K3SiBr7 (P4/mbm)

K3SiBr7 was modelled from K3SiF7 (P4/mbm) by replacing F by Br.

How was it computed?
The geometry is from r2SCAN (VASP, 520 eV cutoff) under symmetry constraints. Single-point runs followed with the hybrid HSE06@PBE (GPAW).

Computing times, on virtual CPUs of a shared Intel Xeon server
Method | k-points | One run
r2SCAN (VASP) | 3×3×4 | not given
r2SCAN (GPAW) | 3×3×4 | 25 min on 8 CPUs
rSCAN (Quantum ESPRESSO) | 3×3×4 | not given
HSE06@PBE (GPAW) | 2×2×2 | 3.3 min on 8 CPUs
One run is the wall time to compute the 22-atom cell from scratch, at fixed geometry with those k-points, plus any analysis of its bands, orbitals and charges, which differs between methods.

A machine-learned potential finds that this structure, once disturbed, distorts and gains at least 16 meV per atom. The formation energy's elemental references include the Br2 molecule.

Where are the atoms?
The crystal is tetragonal (P4/mbm). Its primitive cell in extended XYZ format, in Å:
22
Lattice="10.0969 0 0 0 10.0969 0 0 0 7.0746" pbc="T T T"
Br 8.902 3.854 5.344
Br 1.195 6.243 5.344
Br 6.243 8.902 5.344
Br 3.854 1.195 5.344
Br 8.902 3.854 1.73
Br 3.854 1.195 1.73
Br 6.243 8.902 1.73
Br 1.195 6.243 1.73
Br 0 0 3.537
Br 5.048 5.048 3.537
Br 3.367 8.415 0
Br 8.415 6.73 0
Br 1.682 3.367 0
Br 6.73 1.682 0
Si 0 5.048 0
Si 5.048 0 0
K 6.777 1.729 3.537
K 1.729 3.319 3.537
K 8.368 6.777 3.537
K 3.319 8.368 3.537
K 5.048 5.048 0
K 0 0 0

What is known of its stability?
At 0 K, the machine-learned potential SevenNet-l3i5 finds it unstable, with imaginary vibration at the zone centre (down to 34i cm⁻¹).

What does the calculation predict?
Band gap (eV): r2SCAN gives 2.29, HSE06@PBE gives 2.96
Formation energy (eV/atom): r2SCAN gives −1.484
Volume per atom (Å³): r2SCAN gives 32.78
Harmonic-mean electron mass (m_e): r2SCAN gives 0.938

In r2SCAN the gap is nearly direct; the valence edge is mainly Br p; the conduction edge is mainly Br p and Si s.